Relaxed structures: WMo3Te8

One point defect at a time was put into WMo3Te8: W-on-Mo antisite (site 1 of 2); Te vacancy (site 2 of 4); Te vacancy (site 4 of 4). The perfect cell has 36 atoms. Its lattice was held, and the atoms relaxed.

A neutral W-on-Mo antisite (site 1 of 2) in WMo3Te8 (P-6m2), 36-atom cell, relaxed in rev-vdW-DF2 (VASP):
{"group": "P31m", "cell": {"a": 6.122, "c": 28.155}, "sites": [["Mo", "1a", 0, 0, 0.2498], ["Mo", "2b", "1/3", "2/3", 0.2498], ["Mo", "2b", "1/3", "2/3", 0.7502], ["Mo", "3c", 0, 0.3333, 0], ["Te", "1a", 0, 0, 0.0645], ["Te", "1a", 0, 0, 0.4352], ["Te", "1a", 0, 0, 0.5648], ["Te", "1a", 0, 0, 0.9355], ["Te", "2b", "1/3", "2/3", 0.0645], ["Te", "2b", "1/3", "2/3", 0.4352], ["Te", "2b", "1/3", "2/3", 0.5647], ["Te", "2b", "1/3", "2/3", 0.9356], ["Te", "3c", 0, 0.3333, 0.1853], ["Te", "3c", 0, 0.3333, 0.3143], ["Te", "3c", 0, 0.3339, 0.6856], ["Te", "3c", 0, 0.3339, 0.8148], ["W", "1a", 0, 0, 0.7502], ["W", "3c", 0, 0.3332, 0.5]]}
